Relaxed structures: InBr

Biaxial strain was applied to InBr in the (010) plane. Positive strain is tensile. The atoms and the rest of the lattice relaxed, so that the only stress is the imposed one.

InBr (Cmcm), relaxed in PBEsol (GPAW):
{"group": "Cmcm", "cell": {"a": 4.468, "b": 11.992, "c": 4.479}, "sites": [["Br", "4c", 0, 0.1485, 0.25], ["In", "4c", 0, 0.3971, 0.25]]}

InBr (Cmcm), -1.5% biaxial strain in the (010) plane, relaxed in PBEsol (GPAW):
{"group": "Cmcm", "cell": {"a": 4.4, "b": 12.15, "c": 4.412}, "sites": [["Br", "4c", 0, 0.1511, 0.25], ["In", "4c", 0, 0.3982, 0.25]]}

InBr (Cmcm), -1.5% biaxial strain in the (010) plane, relaxed in AM05 (VASP):
{"group": "Cmcm", "cell": {"a": 4.477, "b": 12.361, "c": 4.489}, "sites": [["Br", "4c", 0, 0.1506, 0.25], ["In", "4c", 0, 0.3948, 0.25]]}

InBr (Cmcm), -1.5% biaxial strain in the (010) plane, relaxed in LDA (CP2K):
{"group": "Cmcm", "cell": {"a": 4.352, "b": 12.049, "c": 4.365}, "sites": [["Br", "4c", 0, 0.1516, 0.25], ["In", "4c", 0, 0.399, 0.25]]}

InBr (Cmcm), -3% biaxial strain in the (010) plane, relaxed in PBEsol (GPAW):
{"group": "Cmcm", "cell": {"a": 4.333, "b": 12.331, "c": 4.345}, "sites": [["Br", "4c", 0, 0.1541, 0.25], ["In", "4c", 0, 0.3994, 0.25]]}

InBr (Cmcm), -3% biaxial strain in the (010) plane, relaxed in AM05 (VASP):
{"group": "Cmcm", "cell": {"a": 4.409, "b": 12.524, "c": 4.421}, "sites": [["Br", "4c", 0, 0.1531, 0.25], ["In", "4c", 0, 0.3961, 0.25]]}

InBr (Cmcm), -3% biaxial strain in the (010) plane, relaxed in LDA (CP2K):
{"group": "Cmcm", "cell": {"a": 4.285, "b": 12.236, "c": 4.299}, "sites": [["Br", "4c", 0, 0.1547, 0.25], ["In", "4c", 0, 0.4002, 0.25]]}

InBr (Cmcm), -4.5% biaxial strain in the (010) plane, relaxed in PBEsol (GPAW):
{"group": "Cmcm", "cell": {"a": 4.266, "b": 12.559, "c": 4.278}, "sites": [["Br", "4c", 0, 0.1575, 0.25], ["In", "4c", 0, 0.4008, 0.25]]}

InBr (Cmcm), -4.5% biaxial strain in the (010) plane, relaxed in AM05 (VASP):
{"group": "Cmcm", "cell": {"a": 4.341, "b": 12.736, "c": 4.353}, "sites": [["Br", "4c", 0, 0.1563, 0.25], ["In", "4c", 0, 0.3975, 0.25]]}

InBr (Cmcm), -4.5% biaxial strain in the (010) plane, relaxed in r2SCAN (VASP):
{"group": "Cmcm", "cell": {"a": 4.37, "b": 12.966, "c": 4.375}, "sites": [["Br", "4c", 0, 0.1598, 0.25], ["In", "4c", 0, 0.3966, 0.25]]}

InBr (Cmcm), -4.5% biaxial strain in the (010) plane, relaxed in LDA (CP2K):
{"group": "Cmcm", "cell": {"a": 4.219, "b": 12.464, "c": 4.232}, "sites": [["Br", "4c", 0, 0.1582, 0.25], ["In", "4c", 0, 0.4015, 0.25]]}

InBr (Cmcm), -4.5% biaxial strain in the (010) plane, other dimensions held, relaxed in PBEsol (GPAW):
{"group": "Cmcm", "cell": {"a": 4.266, "b": 11.992, "c": 4.278}, "sites": [["Br", "4c", 0, 0.1532, 0.25], ["In", "4c", 0, 0.4019, 0.25]]}

InBr (Cmcm), -4.5% biaxial strain in the (010) plane, other dimensions held, relaxed in AM05 (VASP):
{"group": "Cmcm", "cell": {"a": 4.341, "b": 12.228, "c": 4.353}, "sites": [["Br", "4c", 0, 0.1526, 0.25], ["In", "4c", 0, 0.3995, 0.25]]}

InBr (Cmcm), -4.5% biaxial strain in the (010) plane, other dimensions held, relaxed in LDA (CP2K):
{"group": "Cmcm", "cell": {"a": 4.219, "b": 11.89, "c": 4.232}, "sites": [["Br", "4c", 0, 0.1537, 0.25], ["In", "4c", 0, 0.4025, 0.25]]}
